HfZrSn2As2 (I-4m2)

This crystal was modelled from HfZrGe2As2 (P4mm) by replacing Ge by Sn, then rearranging the Zr and Hf atoms into a pattern of space group I-4m2.

How was it computed?
Structure relaxed by r2SCAN in the program VASP. Relaxed separately: PBEsol (VASP) and the machine-learned potential SevenNet-l3i5.

Computing times, on virtual CPUs of a shared Intel Xeon server
Method | k-points | One run
r2SCAN (VASP) | 4×4×4 | not given
r2SCAN (GPAW) | 4×4×4 | 48 min on 8 CPUs
PBEsol (VASP) | 4×4×4 | not given
OFR2 (VASP) | 4×4×4 | not given
SevenNet-l3i5 | n/a | 1.3 s on 1 CPU
One run is the wall time to compute the 24-atom cell from scratch, at fixed geometry with those k-points, plus any analysis of its bands, orbitals and charges, which differs between methods.

The density of states is a broadened average over interpolated bands, and can be 20% or more from the value at the Fermi level itself. The k-mesh alone can make changes of about 3% in the density of states, so its trend here is hardly resolved.

Where are the atoms?
The crystal is tetragonal, I-4m2 (No. 119), with a = 7.823 Å, c = 16.928 Å. Its sites are Sn 8g (0.250, 0.250, 0), 4f (0, 1/2, 0.0013), 2b (0, 0, 1/2), 2a (0, 0, 0); As 8i (0.247, 0, 0.1874), 8i (0, 0.253, 0.3102); Zr 8i (0.251, 0, 0.3543); Hf 8i (0, 0.249, 0.1466).

What does the calculation predict?
Method | Formation energy (eV/atom) | Volume per atom (Å³) | Bulk modulus (GPa) | Density of states within 0.4 eV of E_F (states/eV per atom)
r2SCAN | −0.559 | 21.58 | n/a | 0.41
PBEsol | −0.553 | 20.99 | n/a | 0.43
SevenNet-l3i5 | −0.614 | 21.05 | 111 | n/a

It has no band gap in r2SCAN.

What is known of its stability?
At 0 K, SevenNet-l3i5 finds no imaginary vibration at the zone centre.